Relaxed structures: Au4CuSn3

One point defect at a time was put into Au4CuSn3: Cu-on-Sn antisite (site 1 of 2); Cu-on-Sn antisite (site 2 of 2). The perfect cell has 32 atoms. Its lattice was held, and the atoms relaxed.

Au4CuSn3 (P-6m2), relaxed in r2SCAN:
{"group": "P-6m2", "cell": {"a": 4.194, "c": 11.276}, "sites": [["Au", "2i", "2/3", "1/3", 0.1164], ["Au", "2i", "2/3", "1/3", 0.3709], ["Cu", "1a", 0, 0, 0], ["Sn", "1b", 0, 0, 0.5], ["Sn", "2h", "1/3", "2/3", 0.2351]]}

Au4CuSn3 (P-6m2), relaxed in PBEsol:
{"group": "P-6m2", "cell": {"a": 4.172, "c": 11.165}, "sites": [["Au", "2i", "2/3", "1/3", 0.1167], ["Au", "2i", "2/3", "1/3", 0.3709], ["Cu", "1a", 0, 0, 0], ["Sn", "1b", 0, 0, 0.5], ["Sn", "2h", "1/3", "2/3", 0.2348]]}

A neutral Cu-on-Sn antisite (site 1 of 2) in Au4CuSn3 (P-6m2), 32-atom cell, relaxed in r2SCAN:
{"group": "P3m1", "cell": {"a": 8.387, "c": 11.276}, "sites": [["Au", "1c", "2/3", "1/3", 0.1193], ["Au", "1c", "2/3", "1/3", 0.364], ["Au", "1c", "2/3", "1/3", 0.6201], ["Au", "1c", "2/3", "1/3", 0.879], ["Au", "3d", 0.1184, 0.2369, 0.1266], ["Au", "3d", 0.1621, 0.3242, 0.6318], ["Au", "3d", 0.1729, 0.3457, 0.8969], ["Au", "3d", 0.1779, 0.3558, 0.3653], ["Cu", "1a", 0, 0, 0.3079], ["Cu", "1b", "1/3", "2/3", 0.025], ["Cu", "3d", 0.3466, 0.1733, 0.9928], ["Sn", "1a", 0, 0, 0.7765], ["Sn", "1b", "1/3", "2/3", 0.5106], ["Sn", "3d", 0.0027, 0.5013, 0.7658], ["Sn", "3d", 0.0307, 0.5153, 0.1985], ["Sn", "3d", 0.324, 0.162, 0.4882]]}

A neutral Cu-on-Sn antisite (site 1 of 2) in Au4CuSn3 (P-6m2), 32-atom cell, relaxed in PBEsol:
{"group": "P3m1", "cell": {"a": 8.345, "c": 11.165}, "sites": [["Au", "1c", "2/3", "1/3", 0.1187], ["Au", "1c", "2/3", "1/3", 0.3633], ["Au", "1c", "2/3", "1/3", 0.6191], ["Au", "1c", "2/3", "1/3", 0.8779], ["Au", "3d", 0.1167, 0.2334, 0.128], ["Au", "3d", 0.1601, 0.3202, 0.6327], ["Au", "3d", 0.1743, 0.3486, 0.898], ["Au", "3d", 0.1801, 0.3602, 0.3655], ["Cu", "1a", 0, 0, 0.3128], ["Cu", "1b", "1/3", "2/3", 0.0239], ["Cu", "3d", 0.3465, 0.1732, 0.9921], ["Sn", "1a", 0, 0, 0.7841], ["Sn", "1b", "1/3", "2/3", 0.5149], ["Sn", "3d", 0.0025, 0.5013, 0.7647], ["Sn", "3d", 0.0322, 0.5161, 0.1944], ["Sn", "3d", 0.3232, 0.1616, 0.4863]]}

A neutral Cu-on-Sn antisite (site 2 of 2) in Au4CuSn3 (P-6m2), 32-atom cell, relaxed in r2SCAN:
{"group": "P-6m2", "cell": {"a": 8.387, "c": 11.276}, "sites": [["Au", "2g", 0, 0, 0.117], ["Au", "2g", 0, 0, 0.37], ["Au", "6n", 0.0024, 0.5012, 0.1172], ["Au", "6n", 0.5075, 0.0151, 0.3751], ["Cu", "1e", "2/3", "1/3", 0], ["Cu", "1f", "2/3", "1/3", 0.5], ["Cu", "3j", 0.1665, 0.3329, 0], ["Sn", "2h", "1/3", "2/3", 0.2409], ["Sn", "3k", 0.1667, 0.3333, 0.5], ["Sn", "6n", 0.3364, 0.1682, 0.2368]]}

A neutral Cu-on-Sn antisite (site 2 of 2) in Au4CuSn3 (P-6m2), 32-atom cell, relaxed in PBEsol:
{"group": "P-6m2", "cell": {"a": 8.345, "c": 11.165}, "sites": [["Au", "2g", 0, 0, 0.1173], ["Au", "2g", 0, 0, 0.3701], ["Au", "6n", 0.0049, 0.5025, 0.1175], ["Au", "6n", 0.5087, 0.0174, 0.3749], ["Cu", "1e", "2/3", "1/3", 0], ["Cu", "1f", "2/3", "1/3", 0.5], ["Cu", "3j", 0.1662, 0.3324, 0], ["Sn", "2h", "1/3", "2/3", 0.2451], ["Sn", "3k", 0.167, 0.3341, 0.5], ["Sn", "6n", 0.3364, 0.1682, 0.235]]}
